Relaxed structures: Ti5Ge

In Ti5Ge, every Ge atom was replaced by Si, Ga or Pb. Each began in the structure of Ti5Ge, and the atoms and the lattice relaxed within its symmetry.

Ti5Pb (Cmmm), held on the lattice of Ti5Ge, relaxed in r2SCAN (VASP):
{"group": "Cmmm", "cell": {"a": 3.946, "b": 13.028, "c": 3.848}, "sites": [["Pb", "2c", 0, 0.5, 0.5], ["Ti", "2a", 0, 0, 0], ["Ti", "4i", 0, 0.3287, 0], ["Ti", "4j", 0, 0.1741, 0.5]]}

Ti5Pb (Cmmm), held on the lattice of Ti5Ge, relaxed in PBEsol (GPAW):
{"group": "Cmmm", "cell": {"a": 3.897, "b": 12.738, "c": 3.849}, "sites": [["Pb", "2c", 0, 0.5, 0.5], ["Ti", "2a", 0, 0, 0], ["Ti", "4i", 0, 0.3282, 0], ["Ti", "4j", 0, 0.173, 0.5]]}
